Relaxed structures: InGaAsSb

One point defect at a time was put into InGaAsSb: In-on-As antisite (site 3 of 3); As interstitial. The perfect cell has 24 atoms. Its lattice was held, and the atoms relaxed.

InGaAsSb (Pmm2), relaxed in r2SCAN+D3(BJ)-ATM:
{"group": "Pmm2", "cell": {"a": 4.291, "b": 4.313, "c": 18.39}, "sites": [["As", "1b", 0, 0.5, 0.7516], ["As", "1c", 0.5, 0, 0.2519], ["As", "1c", 0.5, 0, 0.9185], ["Ga", "1a", 0, 0, 0.3241], ["Ga", "1a", 0, 0, 0.6803], ["Ga", "1a", 0, 0, 0.9906], ["In", "1d", 0.5, 0.5, 0.1687], ["In", "1d", 0.5, 0.5, 0.5023], ["In", "1d", 0.5, 0.5, 0.8355], ["Sb", "1b", 0, 0.5, 0.0728], ["Sb", "1b", 0, 0.5, 0.4065], ["Sb", "1c", 0.5, 0, 0.5971]]}

A neutral In-on-As antisite (site 3 of 3) in InGaAsSb (Pmm2), 24-atom cell, spin-polarized, relaxed in r2SCAN:
24
Lattice="-4.3089 4.3353 0 -4.3089 -4.3353 0 4.3089 0 18.4479" pbc="T T T"
Sb -4.309 -2.168 1.401
Sb -4.309 2.168 1.401
In -2.154 -2.12 3.195
In -2.154 2.12 3.195
As -6.463 0 4.65
As -2.154 0 4.753
Ga -4.336 0 6.014
Ga 0.028 0 6.014
Sb -4.309 -2.168 7.503
Sb -4.309 2.168 7.503
In -2.154 -2.138 9.242
In -2.154 2.138 9.242
Sb 2.154 0 10.921
Sb -2.154 0 11.002
Ga -4.341 0 12.472
Ga 0.032 0 12.472
As 0 -2.168 13.776
As 0 2.168 13.776
In -2.154 -2.139 15.318
In -2.154 2.139 15.318
As -2.154 0 16.919
In 2.154 0 17.043
Ga -4.168 0 18.345
Ga -0.141 0 18.345

A neutral In-on-As antisite (site 3 of 3) in InGaAsSb (Pmm2), 24-atom cell, spin-polarized, relaxed in PBEsol:
24
Lattice="-4.2968 4.3206 0 -4.2968 -4.3206 0 4.2968 0 18.3454" pbc="T T T"
Sb -4.297 -2.16 1.386
Sb -4.297 2.16 1.386
In -2.148 -2.109 3.176
In -2.148 2.109 3.176
As -6.445 0 4.615
As -2.148 0 4.731
Ga -4.329 0 5.977
Ga 0.032 0 5.977
Sb -4.297 -2.16 7.463
Sb -4.297 2.16 7.463
In -2.148 -2.126 9.192
In -2.148 2.126 9.192
Sb -2.148 0 10.949
Sb 2.148 0 10.859
Ga -4.331 0 12.41
Ga 0.034 0 12.41
As 0 -2.16 13.707
As 0 2.16 13.707
In -2.148 -2.132 15.236
In -2.148 2.132 15.236
As -2.148 0 16.814
In 2.148 0 16.959
Ga -4.149 0 18.236
Ga -0.147 0 18.236

A neutral In-on-As antisite (site 3 of 3) in InGaAsSb (Pmm2), 24-atom cell, spin-polarized, relaxed in r2SCAN+D3(BJ)-ATM:
24
Lattice="-4.2907 4.3133 0 -4.2907 -4.3133 0 4.2907 0 18.3904" pbc="T T T"
Sb -4.291 -2.157 1.395
Sb -4.291 2.157 1.395
In -2.145 -2.107 3.184
In -2.145 2.107 3.184
As -6.436 0 4.633
As -2.145 0 4.741
Ga -4.32 0 5.994
Ga 0.03 0 5.994
Sb -4.291 -2.157 7.479
Sb -4.291 2.157 7.479
In -2.145 -2.125 9.213
In -2.145 2.125 9.213
Sb 2.145 0 10.888
Sb -2.145 0 10.971
Ga -4.323 0 12.435
Ga 0.032 0 12.435
As 0 -2.157 13.734
As 0 2.157 13.734
In -2.145 -2.131 15.271
In -2.145 2.131 15.271
As -2.145 0 16.864
In 2.145 0 16.995
Ga -4.149 0 18.286
Ga -0.141 0 18.286

A neutral As interstitial in InGaAsSb (Pmm2), 24-atom cell, relaxed in r2SCAN:
25
Lattice="-4.3089 4.3353 0 -4.3089 -4.3353 0 4.3089 0 18.4479" pbc="T T T"
Sb -3.936 -2.127 1.342
Sb -4.259 2.239 1.259
In -1.947 2.508 2.752
In -1.869 -1.807 3.367
As -6.637 0.091 4.508
As -2.773 0.564 4.512
Ga -4.091 3.02 5.456
Ga -4.72 -0.146 5.953
As -1.507 0.024 6.522
Sb -4.268 -2.334 7.346
Sb -4.118 1.706 7.79
In -2.085 -2.115 9.27
In -1.873 2.255 9.406
Sb -2.084 0.031 11.064
Sb 2.177 0.09 11.094
Ga -4.25 0.045 12.572
Ga 0.046 -0.046 12.62
As 0.104 -2.171 13.935
As 0.068 2.189 13.85
In -2.091 -2.112 15.388
In -2.031 2.222 15.45
As -2.038 0.032 16.932
As 2.253 0.088 16.928
Ga -4.202 0.07 18.226
Ga 0.116 0.02 18.261

A neutral As interstitial in InGaAsSb (Pmm2), 24-atom cell, relaxed in PBEsol:
25
Lattice="-4.2968 4.3206 0 -4.2968 -4.3206 0 4.2968 0 18.3454" pbc="T T T"
Sb -4.252 2.225 1.284
Sb -3.927 -2.124 1.362
In -1.943 2.573 2.779
In -1.883 -1.795 3.371
As -2.831 0.577 4.482
As -6.723 0.129 4.575
Ga -4.15 2.871 5.402
Ga -4.759 -0.202 5.969
As -1.61 -0.068 6.517
Sb -4.114 -2.494 7.153
Sb -4.076 1.669 7.794
In -2.065 -2.001 9.238
In -1.709 2.298 9.252
Sb -2.071 0.142 10.999
Sb 2.189 0.116 10.975
Ga 0.069 -0.06 12.523
Ga -4.245 0.069 12.49
As 0.092 2.184 13.741
As 0.11 -2.156 13.865
In -2.084 -2.079 15.307
In -2.001 2.218 15.353
As 2.245 0.096 16.829
As -2.035 0.049 16.86
Ga -4.207 0.067 18.142
Ga 0.122 0.014 18.173

A neutral As interstitial in InGaAsSb (Pmm2), 24-atom cell, relaxed in r2SCAN+D3(BJ)-ATM:
25
Lattice="-4.2907 4.3133 0 -4.2907 -4.3133 0 4.2907 0 18.3904" pbc="T T T"
Sb -3.916 -2.121 1.345
Sb -4.234 2.223 1.26
In -1.932 2.51 2.757
In -1.858 -1.791 3.357
As -6.636 0.104 4.512
As -2.779 0.564 4.495
Ga -4.09 2.973 5.432
Ga -4.719 -0.158 5.947
As -1.523 0.002 6.505
Sb -4.222 -2.359 7.292
Sb -4.092 1.691 7.776
In -2.072 -2.081 9.244
In -1.829 2.258 9.357
Sb -2.077 0.054 11.028
Sb 2.168 0.097 11.05
Ga -4.236 0.052 12.53
Ga 0.046 -0.049 12.576
As 0.072 2.179 13.799
As 0.106 -2.157 13.894
In -2.083 -2.096 15.339
In -2.016 2.211 15.401
As -2.03 0.034 16.885
As 2.243 0.09 16.876
Ga 0.117 0.015 18.207
Ga -4.187 0.067 18.172
